Relaxed structures: RuAl

In RuAl, a fraction x of the Ru atoms was replaced by Ni. Every composition used one cell of 4 atoms with 2 of these sites, and the atoms and the lattice relaxed.

NiRuAl2 (Fm-3m), relaxed in WC (SIESTA):
{"group": "Fm-3m", "cell": {"a": 5.864}, "sites": [["Al", "8c", 0.25, 0.25, 0.25], ["Ni", "4b", 0, 0, 0.5], ["Ru", "4a", 0, 0, 0]]}

NiAl (Pm-3m), relaxed in WC (SIESTA):
{"group": "Pm-3m", "cell": {"a": 2.873}, "sites": [["Al", "1a", 0, 0, 0], ["Ni", "1b", 0.5, 0.5, 0.5]]}
